Relaxed structures: AgInSe2

In AgInSe2, one Ag atom in 8 was replaced by Mg, Zn or Pb. All runs used one cell of 32 atoms, in which the atoms and the lattice relaxed.

Mg substituting for Ag in AgInSe2 (I-42d), 1 in 8, relaxed in r2SCAN:
{"group": "I-4", "cell": {"a": 8.68, "c": 24.06}, "sites": [["Ag", "2b", 0, 0, 0.5], ["Ag", "2c", 0, 0.5, 0.25], ["Ag", "2d", 0, 0.5, 0.75], ["Ag", "8g", 0.2474, 0.248, 0.8763], ["In", "4e", 0, 0, 0.2522], ["In", "4f", 0, 0.5, 0.003], ["In", "8g", 0.2466, 0.2531, 0.1271], ["Mg", "2a", 0, 0, 0], ["Se", "8g", 0.0005, 0.7548, 0.1887], ["Se", "8g", 0.0017, 0.2496, 0.6863], ["Se", "8g", 0.003, 0.7493, 0.4367], ["Se", "8g", 0.0073, 0.7506, 0.9392]]}

Mg substituting for Ag in AgInSe2 (I-42d), 1 in 8, relaxed in PBE:
{"group": "I-4", "cell": {"a": 8.753, "c": 24.386}, "sites": [["Ag", "2b", 0, 0, 0.5], ["Ag", "2c", 0, 0.5, 0.25], ["Ag", "2d", 0, 0.5, 0.75], ["Ag", "8g", 0.2474, 0.752, 0.1239], ["In", "4e", 0, 0, 0.252], ["In", "4f", 0, 0.5, 0.0033], ["In", "8g", 0.247, 0.747, 0.373], ["Mg", "2a", 0, 0, 0], ["Se", "8g", 0.0004, 0.2507, 0.6864], ["Se", "8g", 0.0011, 0.7533, 0.1887], ["Se", "8g", 0.0017, 0.7507, 0.4367], ["Se", "8g", 0.0054, 0.7509, 0.939]]}

Zn substituting for Ag in AgInSe2 (I-42d), 1 in 8, relaxed in r2SCAN:
{"group": "I-4", "cell": {"a": 8.645, "c": 24.021}, "sites": [["Ag", "2b", 0, 0, 0.5], ["Ag", "2c", 0, 0.5, 0.25], ["Ag", "2d", 0, 0.5, 0.75], ["Ag", "8g", 0.2444, 0.2487, 0.8772], ["In", "4e", 0, 0, 0.2534], ["In", "4f", 0, 0.5, 0.0022], ["In", "8g", 0.243, 0.2505, 0.1263], ["Se", "8g", 0.0023, 0.7555, 0.1891], ["Se", "8g", 0.0032, 0.7483, 0.4366], ["Se", "8g", 0.0033, 0.251, 0.6852], ["Se", "8g", 0.0069, 0.7599, 0.9415], ["Zn", "2a", 0, 0, 0]]}

Zn substituting for Ag in AgInSe2 (I-42d), 1 in 8, relaxed in PBE:
{"group": "I-4", "cell": {"a": 8.72, "c": 24.356}, "sites": [["Ag", "2b", 0, 0, 0.5], ["Ag", "2c", 0, 0.5, 0.25], ["Ag", "2d", 0, 0.5, 0.75], ["Ag", "8g", 0.2453, 0.2481, 0.8768], ["In", "4e", 0, 0, 0.253], ["In", "4f", 0, 0.5, 0.0026], ["In", "8g", 0.244, 0.2506, 0.1262], ["Se", "8g", 0.0017, 0.252, 0.6855], ["Se", "8g", 0.0017, 0.7499, 0.4366], ["Se", "8g", 0.0025, 0.7539, 0.1889], ["Se", "8g", 0.0047, 0.7593, 0.9411], ["Zn", "2a", 0, 0, 0]]}

Pb substituting for Ag in AgInSe2 (I-42d), 1 in 8, relaxed in r2SCAN:
{"group": "I-4", "cell": {"a": 8.81, "c": 23.964}, "sites": [["Ag", "2b", 0, 0, 0.5], ["Ag", "2c", 0, 0.5, 0.25], ["Ag", "2d", 0, 0.5, 0.75], ["Ag", "8g", 0.2382, 0.2506, 0.3728], ["In", "4e", 0, 0, 0.2477], ["In", "4f", 0, 0.5, 0.0017], ["In", "8g", 0.2414, 0.7546, 0.3714], ["Pb", "2a", 0, 0, 0], ["Se", "8g", 0.0004, 0.2441, 0.6897], ["Se", "8g", 0.003, 0.726, 0.9297], ["Se", "8g", 0.0044, 0.2483, 0.1871], ["Se", "8g", 0.0051, 0.7487, 0.4383]]}

Pb substituting for Ag in AgInSe2 (I-42d), 1 in 8, relaxed in PBE:
{"group": "I-4", "cell": {"a": 8.867, "c": 24.382}, "sites": [["Ag", "2b", 0, 0, 0.5], ["Ag", "2c", 0, 0.5, 0.25], ["Ag", "2d", 0, 0.5, 0.75], ["Ag", "8g", 0.2386, 0.2514, 0.3726], ["In", "4e", 0, 0, 0.2482], ["In", "4f", 0, 0.5, 0.0019], ["In", "8g", 0.2417, 0.7544, 0.3716], ["Pb", "2a", 0, 0, 0], ["Se", "8g", 0.0007, 0.7541, 0.6895], ["Se", "8g", 0.0015, 0.7268, 0.93], ["Se", "8g", 0.0032, 0.7503, 0.4381], ["Se", "8g", 0.0033, 0.2494, 0.1874]]}
